Relaxed structures: Ba5Bi2OSe

In Ba5Bi2OSe, every Bi atom was replaced by As or Sb. Each began in the structure of Ba5Bi2OSe, and the atoms and the lattice relaxed within its symmetry.

Ba5Bi2OSe (P4/mmm), relaxed in PBEsol (GPAW):
{"group": "P4/mmm", "cell": {"a": 5.175, "c": 12.472}, "sites": [["Ba", "1a", 0, 0, 0], ["Ba", "2e", 0, 0.5, 0.5], ["Ba", "2h", 0.5, 0.5, 0.2506], ["Bi", "2g", 0, 0, 0.2908], ["O", "1d", 0.5, 0.5, 0.5], ["Se", "1c", 0.5, 0.5, 0]]}

Ba5Bi2OSe (P4/mmm), relaxed in MS-B86bl (VASP):
{"group": "P4/mmm", "cell": {"a": 5.241, "c": 12.729}, "sites": [["Ba", "1a", 0, 0, 0], ["Ba", "2e", 0, 0.5, 0.5], ["Ba", "2h", 0.5, 0.5, 0.2486], ["Bi", "2g", 0, 0, 0.2914], ["O", "1d", 0.5, 0.5, 0.5], ["Se", "1c", 0.5, 0.5, 0]]}

Ba5As2OSe (P4/mmm), unstable to distortion according to a learned potential, relaxed in PBEsol (GPAW):
{"group": "P4/mmm", "cell": {"a": 5.042, "c": 12.012}, "sites": [["As", "2g", 0, 0, 0.2979], ["Ba", "1a", 0, 0, 0], ["Ba", "2e", 0, 0.5, 0.5], ["Ba", "2h", 0.5, 0.5, 0.2562], ["O", "1d", 0.5, 0.5, 0.5], ["Se", "1c", 0.5, 0.5, 0]]}

Ba5As2OSe (P4/mmm), unstable to distortion according to a learned potential, relaxed in r2SCAN (VASP):
{"group": "P4/mmm", "cell": {"a": 5.07, "c": 12.144}, "sites": [["As", "2g", 0, 0, 0.2979], ["Ba", "1a", 0, 0, 0], ["Ba", "2e", 0, 0.5, 0.5], ["Ba", "2h", 0.5, 0.5, 0.2557], ["O", "1d", 0.5, 0.5, 0.5], ["Se", "1c", 0.5, 0.5, 0]]}

Ba5Sb2OSe (P4/mmm), relaxed in PBEsol (GPAW):
{"group": "P4/mmm", "cell": {"a": 5.141, "c": 12.351}, "sites": [["Ba", "1a", 0, 0, 0], ["Ba", "2e", 0, 0.5, 0.5], ["Ba", "2h", 0.5, 0.5, 0.2522], ["O", "1d", 0.5, 0.5, 0.5], ["Sb", "2g", 0, 0, 0.2927], ["Se", "1c", 0.5, 0.5, 0]]}

Ba5Sb2OSe (P4/mmm), relaxed in MS-B86bl (VASP):
{"group": "P4/mmm", "cell": {"a": 5.211, "c": 12.615}, "sites": [["Ba", "1a", 0, 0, 0], ["Ba", "2e", 0, 0.5, 0.5], ["Ba", "2h", 0.5, 0.5, 0.2502], ["O", "1d", 0.5, 0.5, 0.5], ["Sb", "2g", 0, 0, 0.2931], ["Se", "1c", 0.5, 0.5, 0]]}

Ba5Sb2OSe (P4/mmm), held on the lattice of Ba5Bi2OSe, relaxed in HSE06 (VASP):
{"group": "P4/mmm", "cell": {"a": 5.2, "c": 12.625}, "sites": [["Ba", "1a", 0, 0, 0], ["Ba", "2e", 0, 0.5, 0.5], ["Ba", "2h", 0.5, 0.5, 0.2502], ["O", "1d", 0.5, 0.5, 0.5], ["Sb", "2g", 0, 0, 0.2934], ["Se", "1c", 0.5, 0.5, 0]]}

Ba5Sb2OSe (P4/mmm), held on the lattice of Ba5Bi2OSe, relaxed in PBEsol (GPAW):
{"group": "P4/mmm", "cell": {"a": 5.175, "c": 12.473}, "sites": [["Ba", "1a", 0, 0, 0], ["Ba", "2e", 0, 0.5, 0.5], ["Ba", "2h", 0.5, 0.5, 0.2518], ["O", "1d", 0.5, 0.5, 0.5], ["Sb", "2g", 0, 0, 0.2934], ["Se", "1c", 0.5, 0.5, 0]]}

Ba5Sb2OSe (P4/mmm), held on the lattice of Ba5Bi2OSe, relaxed in r2SCAN (VASP):
{"group": "P4/mmm", "cell": {"a": 5.213, "c": 12.63}, "sites": [["Ba", "1a", 0, 0, 0], ["Ba", "2e", 0, 0.5, 0.5], ["Ba", "2h", 0.5, 0.5, 0.2509], ["O", "1d", 0.5, 0.5, 0.5], ["Sb", "2g", 0, 0, 0.2932], ["Se", "1c", 0.5, 0.5, 0]]}
